Relaxed structures: Zn4SSeTe2

One point defect at a time was put into Zn4SSeTe2: Te vacancy (site 1 of 2); S-on-Te antisite (site 2 of 2). The perfect cell has 32 atoms. Its lattice was held, and the atoms relaxed.

A neutral Te vacancy (site 1 of 2) in Zn4SSeTe2 (P3m1), 32-atom cell, relaxed in PBE (VASP):
31
Lattice="4.1669 -7.2172 0 -8.3337 0 0 0 0 -13.6319" pbc="T T T"
Zn -0.117 -0.587 -13.423
Zn -0.232 -7.185 -13.332
Zn -1.431 -2.697 -13.269
Zn -5.877 -3.813 -13.205
S -0.013 -7.205 -10.96
S -2.027 -3.56 -11.022
S -0.007 -0.007 -10.986
S -6.236 -3.593 -10.949
Zn -4.091 -4.833 -10.392
Zn -0.032 -4.806 -10.343
Zn -2.049 -1.201 -10.28
Zn -6.267 -1.139 -10.328
Se -4.163 -4.81 -7.877
Se -0.006 -4.806 -7.824
Se -6.276 -1.206 -7.818
Se -2.11 -1.209 -7.782
Zn -0.033 -7.21 -7.062
Zn 4.144 -7.196 -7.076
Zn -6.236 -3.622 -7.081
Zn -2.105 -3.631 -7.042
Te 4.105 -7.124 -4.386
Te -6.206 -3.635 -4.379
Te -4.227 -0.007 -4.38
Te -2.196 -3.757 -4.347
Zn -0.076 -2.413 -4.004
Zn 1.966 -6.021 -3.294
Zn -4.165 -2.364 -3.295
Zn -2.099 -6.165 -3.135
Te 1.971 -6.083 -0.672
Te -4.02 -2.401 -0.669
Te -2.383 -6.047 -0.566

A neutral S-on-Te antisite (site 2 of 2) in Zn4SSeTe2 (P3m1), 32-atom cell, relaxed in PBE (VASP):
{"group": "P3m1", "cell": {"a": 8.334, "c": 13.632}, "sites": [["S", "1a", 0, 0, 0.3199], ["S", "1a", 0, 0, 0.8039], ["S", "3d", 0.0002, 0.5001, 0.8053], ["Se", "1c", "2/3", "1/3", 0.5735], ["Se", "3d", 0.1646, 0.3291, 0.5702], ["Te", "1b", "1/3", "2/3", 0.0534], ["Te", "3d", 0.3303, 0.1651, 0.0559], ["Te", "3d", 0.5009, 0.0018, 0.3207], ["Zn", "1a", 0, 0, 0.5007], ["Zn", "1a", 0, 0, 0.9762], ["Zn", "1b", "1/3", "2/3", 0.2488], ["Zn", "1c", "2/3", "1/3", 0.7564], ["Zn", "3d", 0.0011, 0.5005, 0.5159], ["Zn", "3d", 0.1658, 0.3316, 0.7548], ["Zn", "3d", 0.3092, 0.1546, 0.2535], ["Zn", "3d", 0.5004, 0.0007, 0.9793]]}
